Relaxed structures: RuAl2

Biaxial strain was applied to RuAl2 in the (100) plane. Positive strain is tensile. The atoms and the rest of the lattice relaxed, so that the only stress is the imposed one.

RuAl2 (I4/mmm), relaxed in r2SCAN (VASP):
{"group": "I4/mmm", "cell": {"a": 3.121, "c": 8.439}, "sites": [["Al", "4e", 0, 0, 0.3407], ["Ru", "2a", 0, 0, 0]]}

RuAl2 (I4/mmm), relaxed in SG4 (VASP):
{"group": "I4/mmm", "cell": {"a": 3.121, "c": 8.419}, "sites": [["Al", "4e", 0, 0, 0.3407], ["Ru", "2a", 0, 0, 0]]}

RuAl2 (I4/mmm), relaxed in AM05 (VASP):
{"group": "I4/mmm", "cell": {"a": 3.117, "c": 8.43}, "sites": [["Al", "4e", 0, 0, 0.3408], ["Ru", "2a", 0, 0, 0]]}

RuAl2 (I4/mmm), relaxed in SCAN (VASP):
{"group": "I4/mmm", "cell": {"a": 3.104, "c": 8.44}, "sites": [["Al", "4e", 0, 0, 0.3417], ["Ru", "2a", 0, 0, 0]]}

RuAl2 (I4/mmm), relaxed in HSE06 (VASP):
{"group": "I4/mmm", "cell": {"a": 3.112, "c": 8.429}, "sites": [["Al", "4e", 0, 0, 0.3417], ["Ru", "2a", 0, 0, 0]]}

RuAl2 (I4/mmm), -1.5% biaxial strain in the (100) plane, relaxed in r2SCAN (VASP):
{"group": "Immm", "cell": {"a": 3.075, "b": 3.156, "c": 8.312}, "sites": [["Al", "4i", 0, 0, 0.3397], ["Ru", "2a", 0, 0, 0]]}

RuAl2 (I4/mmm), -1.5% biaxial strain in the (100) plane, relaxed in PBEsol (Quantum ESPRESSO):
{"group": "Immm", "cell": {"a": 3.075, "b": 3.159, "c": 8.288}, "sites": [["Al", "4i", 0, 0, 0.3397], ["Ru", "2a", 0, 0, 0]]}

RuAl2 (I4/mmm), -1.5% biaxial strain in the (100) plane, relaxed in SG4 (VASP):
{"group": "Immm", "cell": {"a": 3.074, "b": 3.158, "c": 8.293}, "sites": [["Al", "4i", 0, 0, 0.3397], ["Ru", "2a", 0, 0, 0]]}

RuAl2 (I4/mmm), -1.5% biaxial strain in the (100) plane, relaxed in AM05 (VASP):
{"group": "Immm", "cell": {"a": 3.07, "b": 3.153, "c": 8.304}, "sites": [["Al", "4i", 0, 0, 0.3397], ["Ru", "2a", 0, 0, 0]]}

RuAl2 (I4/mmm), -1.5% biaxial strain in the (100) plane, relaxed in SCAN (VASP):
{"group": "Immm", "cell": {"a": 3.057, "b": 3.137, "c": 8.313}, "sites": [["Al", "4i", 0, 0, 0.3406], ["Ru", "2a", 0, 0, 0]]}

RuAl2 (I4/mmm), -1.5% biaxial strain in the (100) plane, relaxed in HSE06 (VASP):
{"group": "Immm", "cell": {"a": 3.066, "b": 3.145, "c": 8.302}, "sites": [["Al", "4i", 0, 0, 0.3406], ["Ru", "2a", 0, 0, 0]]}

RuAl2 (I4/mmm), -0.75% biaxial strain in the (100) plane, relaxed in r2SCAN (VASP):
{"group": "Immm", "cell": {"a": 3.098, "b": 3.138, "c": 8.375}, "sites": [["Al", "4i", 0, 0, 0.3402], ["Ru", "2a", 0, 0, 0]]}

RuAl2 (I4/mmm), -0.75% biaxial strain in the (100) plane, relaxed in PBEsol (Quantum ESPRESSO):
{"group": "Immm", "cell": {"a": 3.098, "b": 3.139, "c": 8.351}, "sites": [["Al", "4i", 0, 0, 0.3402], ["Ru", "2a", 0, 0, 0]]}

RuAl2 (I4/mmm), -0.75% biaxial strain in the (100) plane, relaxed in SG4 (VASP):
{"group": "Immm", "cell": {"a": 3.097, "b": 3.138, "c": 8.356}, "sites": [["Al", "4i", 0, 0, 0.3402], ["Ru", "2a", 0, 0, 0]]}

RuAl2 (I4/mmm), -0.75% biaxial strain in the (100) plane, relaxed in AM05 (VASP):
{"group": "Immm", "cell": {"a": 3.093, "b": 3.135, "c": 8.367}, "sites": [["Al", "4i", 0, 0, 0.3403], ["Ru", "2a", 0, 0, 0]]}

RuAl2 (I4/mmm), -0.75% biaxial strain in the (100) plane, relaxed in SCAN (VASP):
{"group": "Immm", "cell": {"a": 3.08, "b": 3.119, "c": 8.376}, "sites": [["Al", "4i", 0, 0, 0.3411], ["Ru", "2a", 0, 0, 0]]}

RuAl2 (I4/mmm), -0.75% biaxial strain in the (100) plane, relaxed in HSE06 (VASP):
{"group": "Immm", "cell": {"a": 3.089, "b": 3.128, "c": 8.365}, "sites": [["Al", "4i", 0, 0, 0.3411], ["Ru", "2a", 0, 0, 0]]}

RuAl2 (I4/mmm), +0.75% biaxial strain in the (100) plane, relaxed in r2SCAN (VASP):
{"group": "Immm", "cell": {"a": 3.106, "b": 3.145, "c": 8.502}, "sites": [["Al", "4i", 0, 0, 0.3413], ["Ru", "2a", 0, 0, 0]]}

RuAl2 (I4/mmm), +0.75% biaxial strain in the (100) plane, relaxed in PBEsol (Quantum ESPRESSO):
{"group": "Immm", "cell": {"a": 3.105, "b": 3.145, "c": 8.478}, "sites": [["Al", "4i", 0, 0, 0.3413], ["Ru", "2a", 0, 0, 0]]}

RuAl2 (I4/mmm), +0.75% biaxial strain in the (100) plane, relaxed in SG4 (VASP):
{"group": "Immm", "cell": {"a": 3.104, "b": 3.144, "c": 8.483}, "sites": [["Al", "4i", 0, 0, 0.3412], ["Ru", "2a", 0, 0, 0]]}

RuAl2 (I4/mmm), +0.75% biaxial strain in the (100) plane, relaxed in AM05 (VASP):
{"group": "Immm", "cell": {"a": 3.1, "b": 3.14, "c": 8.494}, "sites": [["Al", "4i", 0, 0, 0.3413], ["Ru", "2a", 0, 0, 0]]}

RuAl2 (I4/mmm), +0.75% biaxial strain in the (100) plane, relaxed in SCAN (VASP):
{"group": "Immm", "cell": {"a": 3.089, "b": 3.127, "c": 8.502}, "sites": [["Al", "4i", 0, 0, 0.3422], ["Ru", "2a", 0, 0, 0]]}

RuAl2 (I4/mmm), +0.75% biaxial strain in the (100) plane, relaxed in HSE06 (VASP):
{"group": "Immm", "cell": {"a": 3.098, "b": 3.136, "c": 8.492}, "sites": [["Al", "4i", 0, 0, 0.3422], ["Ru", "2a", 0, 0, 0]]}

RuAl2 (I4/mmm), +1.5% biaxial strain in the (100) plane, relaxed in r2SCAN (VASP):
{"group": "Immm", "cell": {"a": 3.091, "b": 3.168, "c": 8.565}, "sites": [["Al", "4i", 0, 0, 0.3418], ["Ru", "2a", 0, 0, 0]]}

RuAl2 (I4/mmm), +1.5% biaxial strain in the (100) plane, relaxed in PBEsol (Quantum ESPRESSO):
{"group": "Immm", "cell": {"a": 3.089, "b": 3.169, "c": 8.541}, "sites": [["Al", "4i", 0, 0, 0.3418], ["Ru", "2a", 0, 0, 0]]}

RuAl2 (I4/mmm), +1.5% biaxial strain in the (100) plane, relaxed in SG4 (VASP):
{"group": "Immm", "cell": {"a": 3.088, "b": 3.168, "c": 8.546}, "sites": [["Al", "4i", 0, 0, 0.3418], ["Ru", "2a", 0, 0, 0]]}

RuAl2 (I4/mmm), +1.5% biaxial strain in the (100) plane, relaxed in AM05 (VASP):
{"group": "Immm", "cell": {"a": 3.084, "b": 3.164, "c": 8.557}, "sites": [["Al", "4i", 0, 0, 0.3419], ["Ru", "2a", 0, 0, 0]]}

RuAl2 (I4/mmm), +1.5% biaxial strain in the (100) plane, relaxed in SCAN (VASP):
{"group": "Immm", "cell": {"a": 3.075, "b": 3.15, "c": 8.566}, "sites": [["Al", "4i", 0, 0, 0.3428], ["Ru", "2a", 0, 0, 0]]}

RuAl2 (I4/mmm), +1.5% biaxial strain in the (100) plane, relaxed in HSE06 (VASP):
{"group": "Immm", "cell": {"a": 3.083, "b": 3.159, "c": 8.555}, "sites": [["Al", "4i", 0, 0, 0.3428], ["Ru", "2a", 0, 0, 0]]}

RuAl2 (I4/mmm), +1.5% biaxial strain in the (100) plane, other dimensions held, relaxed in r2SCAN (VASP):
{"group": "Immm", "cell": {"a": 3.121, "b": 3.168, "c": 8.565}, "sites": [["Al", "4i", 0, 0, 0.3417], ["Ru", "2a", 0, 0, 0]]}

RuAl2 (I4/mmm), +1.5% biaxial strain in the (100) plane, other dimensions held, relaxed in PBEsol (Quantum ESPRESSO):
{"group": "Immm", "cell": {"a": 3.122, "b": 3.169, "c": 8.541}, "sites": [["Al", "4i", 0, 0, 0.3417], ["Ru", "2a", 0, 0, 0]]}

RuAl2 (I4/mmm), +1.5% biaxial strain in the (100) plane, other dimensions held, relaxed in SG4 (VASP):
{"group": "Immm", "cell": {"a": 3.121, "b": 3.168, "c": 8.546}, "sites": [["Al", "4i", 0, 0, 0.3417], ["Ru", "2a", 0, 0, 0]]}

RuAl2 (I4/mmm), +1.5% biaxial strain in the (100) plane, other dimensions held, relaxed in AM05 (VASP):
{"group": "Immm", "cell": {"a": 3.117, "b": 3.164, "c": 8.557}, "sites": [["Al", "4i", 0, 0, 0.3418], ["Ru", "2a", 0, 0, 0]]}

RuAl2 (I4/mmm), +1.5% biaxial strain in the (100) plane, other dimensions held, relaxed in SCAN (VASP):
{"group": "Immm", "cell": {"a": 3.104, "b": 3.15, "c": 8.566}, "sites": [["Al", "4i", 0, 0, 0.3427], ["Ru", "2a", 0, 0, 0]]}

RuAl2 (I4/mmm), +1.5% biaxial strain in the (100) plane, other dimensions held, relaxed in HSE06 (VASP):
{"group": "Immm", "cell": {"a": 3.112, "b": 3.159, "c": 8.555}, "sites": [["Al", "4i", 0, 0, 0.3427], ["Ru", "2a", 0, 0, 0]]}
